Relaxed structures: MgPb2S3

In MgPb2S3, every Mg atom was replaced by Be, Zn or Cd. Each began in the structure of MgPb2S3, and the atoms and the lattice relaxed within its symmetry.

MgPb2S3 (Immm), relaxed in CAM-B3LYP:
{"group": "Immm", "cell": {"a": 3.985, "b": 5.871, "c": 12.415}, "sites": [["Mg", "2a", 0, 0, 0], ["Pb", "4i", 0, 0, 0.3346], ["S", "2d", 0, 0.5, 0], ["S", "4j", 0, 0.5, 0.3597]]}

BePb2S3 (Immm), unstable to distortion according to a learned potential, relaxed in HSE06:
{"group": "Immm", "cell": {"a": 3.646, "b": 5.779, "c": 12.348}, "sites": [["Be", "2a", 0, 0, 0], ["Pb", "4i", 0, 0, 0.3337], ["S", "2d", 0, 0.5, 0], ["S", "4j", 0, 0.5, 0.379]]}

ZnPb2S3 (Immm), unstable to distortion according to a learned potential, relaxed in HSE06:
{"group": "Immm", "cell": {"a": 3.887, "b": 5.855, "c": 12.217}, "sites": [["Pb", "4i", 0, 0, 0.3338], ["S", "2d", 0, 0.5, 0], ["S", "4j", 0, 0.5, 0.3641], ["Zn", "2a", 0, 0, 0]]}

CdPb2S3 (Immm), relaxed in CAM-B3LYP:
{"group": "Immm", "cell": {"a": 4.076, "b": 5.951, "c": 12.407}, "sites": [["Cd", "2a", 0, 0, 0], ["Pb", "4i", 0, 0, 0.3354], ["S", "2d", 0, 0.5, 0], ["S", "4j", 0, 0.5, 0.3529]]}

CdPb2S3 (Immm), held on the lattice of MgPb2S3, relaxed in HSE06:
{"group": "Immm", "cell": {"a": 3.969, "b": 5.818, "c": 12.306}, "sites": [["Cd", "2a", 0, 0, 0], ["Pb", "4i", 0, 0, 0.3337], ["S", "2d", 0, 0.5, 0], ["S", "4j", 0, 0.5, 0.3517]]}
